Computed properties of RbHgBiBr6 (P312)

The starting structure is a calculated one from the Alexandria database (agm005084964).

r2SCAN: meta-GGA DFT (our DFT code), gave the structure
HSE06: hybrid DFT (VASP), at the r2SCAN geometry
PBEsol: plane-wave DFT (our DFT code), relaxed for itself

Computing times, on virtual CPUs of a shared AMD EPYC server
Method | k-points | One run
r2SCAN (our DFT code) | 4×4×3 | 44 s on 1 CPU
PBEsol (our DFT code) | 4×4×3 | 26 s on 1 CPU
LAK (VASP) | 4×4×3 | not given
MS-PBEl (VASP) | 4×4×3 | not given
r2SCANh (VASP) | 2×2×2 | not given
HSE06 (VASP) | 2×2×2 | not given
HSE06+BSE (VASP) | 4×4×3 | not given
One run is the wall time to compute the 9-atom cell from scratch, at fixed geometry with those k-points, plus any analysis of its bands, orbitals and charges, which differs between methods. The time of a method with +BSE in its name includes its semilocal bands and screening, but not the run whose gap it borrows.

Spin-orbit coupling is left out of the properties listed below, though the crystal holds Bi and Hg. The formation energy's elemental references include the Br2 molecule.

data_RbHgBiBr6
_symmetry_space_group_name_H-M 'P312'
_symmetry_Int_Tables_number 149
_cell_length_a 7.377
_cell_length_b 7.377
_cell_length_c 7.501
_cell_angle_alpha 90
_cell_angle_beta 90
_cell_angle_gamma 120
loop_
_atom_site_label
_atom_site_fract_x
_atom_site_fract_y
_atom_site_fract_z
Br1 0.6302 0.0049 0.2794
Rb1 0 0 0
Hg1 0.6667 0.3333 0.5
Bi1 0.3333 0.6667 0.5

Rb has 6 Br at 3.45 Å; Hg has 6 Br at 2.83 Å; Bi has 6 Br at 2.88 Å.

At 0 K, r2SCAN finds a vibration that is very soft or unstable.

Band gap (eV): r2SCAN gives 2.83, HSE06 gives 3.43, PBEsol gives 2.47
Formation energy (eV/atom): r2SCAN gives −1.125, PBEsol gives −1.015
Volume per atom (Å³): r2SCAN gives 39.28, PBEsol gives 38.31
Bulk modulus (GPa): PBEsol gives 11
Harmonic-mean electron mass (m_e): r2SCAN gives 0.840, PBEsol gives 0.715
Long-wavelength refractive index: r2SCAN gives 1.88, PBEsol gives 1.96

In r2SCAN the valence edge is mainly Br p; the conduction edge is mainly Hg s and Br p. MS-PBEl in the program VASP disagrees on the harmonic-mean electron mass, giving 1.138 m_e. The machine-learned potential MACE-MPA-0 disagrees on the volume per atom, giving 42.19 Å³. Excitons were added by the Bethe-Salpeter equation (HSE06+BSE, in VASP), on r2SCAN bands moved rigidly to the gap of HSE06. In tests, such excitons' binding energies lay 10 to 90% above those of published calculations. The ions are held still. In a polar crystal their screening weakens the real binding, at times severalfold if it is well under 1 eV. HSE06's gap is often 1 to 3 eV too narrow in a wide-gap crystal, and about 1 eV in a thin film, which puts the excitons too low by as much, and an index up to 15% too high. In HSE06+BSE, the lowest direct exciton's binding energy is 0.98 eV and the lowest bright exciton's energy is 2.52 eV. The binding energy counts from the smallest direct gap, and that exciton is bright.